Relaxed structures: GaBAs2

Hydrostatic pressure was applied to GaBAs2. The atoms and the lattice relaxed at each pressure.

GaBAs2 (P-4m2), relaxed in r2SCAN (VASP):
{"group": "P-4m2", "cell": {"a": 3.661, "c": 5.363}, "sites": [["As", "2g", 0, 0.5, 0.286], ["B", "1c", 0.5, 0.5, 0.5], ["Ga", "1a", 0, 0, 0]]}

GaBAs2 (P-4m2), relaxed in AM05 (Quantum ESPRESSO):
{"group": "P-4m2", "cell": {"a": 3.652, "c": 5.356}, "sites": [["As", "2g", 0, 0.5, 0.2876], ["B", "1c", 0.5, 0.5, 0.5], ["Ga", "1a", 0, 0, 0]]}

GaBAs2 (P-4m2), at 3 GPa, relaxed in r2SCAN (VASP):
{"group": "P-4m2", "cell": {"a": 3.625, "c": 5.317}, "sites": [["As", "2g", 0, 0.5, 0.2864], ["B", "1c", 0.5, 0.5, 0.5], ["Ga", "1a", 0, 0, 0]]}

GaBAs2 (P-4m2), at 3 GPa, relaxed in PBEsol (VASP):
{"group": "P-4m2", "cell": {"a": 3.613, "c": 5.308}, "sites": [["As", "2g", 0, 0.5, 0.2878], ["B", "1c", 0.5, 0.5, 0.5], ["Ga", "1a", 0, 0, 0]]}

GaBAs2 (P-4m2), at 3 GPa, relaxed in AM05 (Quantum ESPRESSO):
{"group": "P-4m2", "cell": {"a": 3.614, "c": 5.31}, "sites": [["As", "2g", 0, 0.5, 0.2879], ["B", "1c", 0.5, 0.5, 0.5], ["Ga", "1a", 0, 0, 0]]}

GaBAs2 (P-4m2), at 6 GPa, relaxed in r2SCAN (VASP):
{"group": "P-4m2", "cell": {"a": 3.592, "c": 5.277}, "sites": [["As", "2g", 0, 0.5, 0.2868], ["B", "1c", 0.5, 0.5, 0.5], ["Ga", "1a", 0, 0, 0]]}

GaBAs2 (P-4m2), at 6 GPa, relaxed in PBEsol (VASP):
{"group": "P-4m2", "cell": {"a": 3.58, "c": 5.268}, "sites": [["As", "2g", 0, 0.5, 0.2882], ["B", "1c", 0.5, 0.5, 0.5], ["Ga", "1a", 0, 0, 0]]}

GaBAs2 (P-4m2), at 6 GPa, relaxed in AM05 (Quantum ESPRESSO):
{"group": "P-4m2", "cell": {"a": 3.58, "c": 5.27}, "sites": [["As", "2g", 0, 0.5, 0.2883], ["B", "1c", 0.5, 0.5, 0.5], ["Ga", "1a", 0, 0, 0]]}

GaBAs2 (P-4m2), at 9 GPa, relaxed in r2SCAN (VASP):
{"group": "P-4m2", "cell": {"a": 3.562, "c": 5.242}, "sites": [["As", "2g", 0, 0.5, 0.2872], ["B", "1c", 0.5, 0.5, 0.5], ["Ga", "1a", 0, 0, 0]]}

GaBAs2 (P-4m2), at 9 GPa, relaxed in PBEsol (VASP):
{"group": "P-4m2", "cell": {"a": 3.55, "c": 5.232}, "sites": [["As", "2g", 0, 0.5, 0.2885], ["B", "1c", 0.5, 0.5, 0.5], ["Ga", "1a", 0, 0, 0]]}

GaBAs2 (P-4m2), at 9 GPa, relaxed in AM05 (Quantum ESPRESSO):
{"group": "P-4m2", "cell": {"a": 3.55, "c": 5.234}, "sites": [["As", "2g", 0, 0.5, 0.2886], ["B", "1c", 0.5, 0.5, 0.5], ["Ga", "1a", 0, 0, 0]]}

GaBAs2 (P-4m2), at 12 GPa, relaxed in r2SCAN (VASP):
{"group": "P-4m2", "cell": {"a": 3.535, "c": 5.21}, "sites": [["As", "2g", 0, 0.5, 0.2875], ["B", "1c", 0.5, 0.5, 0.5], ["Ga", "1a", 0, 0, 0]]}

GaBAs2 (P-4m2), at 12 GPa, relaxed in PBEsol (VASP):
{"group": "P-4m2", "cell": {"a": 3.523, "c": 5.2}, "sites": [["As", "2g", 0, 0.5, 0.2888], ["B", "1c", 0.5, 0.5, 0.5], ["Ga", "1a", 0, 0, 0]]}

GaBAs2 (P-4m2), at 12 GPa, relaxed in AM05 (Quantum ESPRESSO):
{"group": "P-4m2", "cell": {"a": 3.522, "c": 5.202}, "sites": [["As", "2g", 0, 0.5, 0.2889], ["B", "1c", 0.5, 0.5, 0.5], ["Ga", "1a", 0, 0, 0]]}
